Tetragonal TiCu5Co2 from first principles

This crystal was built from TiCu5Al2 (P4/mmm) by replacing Al by Co.

Method
Structure relaxed by r2SCAN in the program VASP. Also run on that structure: PBEsol+SOC (VASP) and all-electron WC (FLEUR). Relaxed separately: PBEsol (GPAW).

Computing times, on virtual CPUs of a shared Intel Xeon server
Method | k-points | One run
r2SCAN (VASP) | 8×8×6 | not given
r2SCAN (GPAW) | 8×8×6 | 9.3 min on 8 CPUs
PBEsol (GPAW) | 8×8×6 | 3.6 min on 8 CPUs
PBEsol+SOC (VASP) | 8×8×6 | not given
WC (FLEUR) | 8×8×6 | not given
SCAN+rVV10 (VASP) | 8×8×6 | not given
One run is the wall time to compute the 8-atom cell from scratch, at fixed geometry with those k-points, plus any analysis of its bands, orbitals and charges, which differs between methods.

The cell's proportions changed by 54% as it relaxed. Under r2SCAN, the cell relaxed in another spin state than its last run found. The relaxed state has a net moment of 2.2 μB per cell, against 2.2, and lies 0.331 eV per cell higher. The last r2SCAN run on this cell left a stress of 1.2 GPa, so it isn't at rest in the electronic state that this run found. r2SCAN tends to overstate a metal's moments. The density of states is a broadened average over interpolated bands, and can be 20% or more from the value at the Fermi level itself. The spins were started parallel, and another order may lie lower.

Structure
The crystal is tetragonal (P4/mmm). Its primitive cell in POSCAR format:
TiCu5Co2
1.0
0 2.4949 -2.4949
0 2.4949 2.4949
7.6671 0 0
Co Ti Cu
2 1 5
Direct
0 0 0.5
0.5 0.5 0
0 0 0
0.5 0.5 0.5
0 0.5 0.2565
0 0.5 0.7435
0.5 0 0.2565
0.5 0 0.7435

Properties
Method | Formation energy (eV/atom) | Spin moment per atom (μB) | Volume per atom (Å³) | Density of states at E_F (states/eV per atom)
r2SCAN | 0.060 | 0.28 | 11.93 | 0.77
PBEsol | 0.063 | 0.12 | 11.58 | 1.27
PBEsol+SOC | n/a | 0.12 | n/a | 1.38
WC | n/a | 0.16 | n/a | 1.31

It has no band gap in r2SCAN, and the states at the Fermi level are mainly Cu d, Co d and Ti d. The machine-learned potential SevenNet-0 has no result, as it relaxes the parent to another structure.

Stability
In r2SCAN it is unstable against its elements.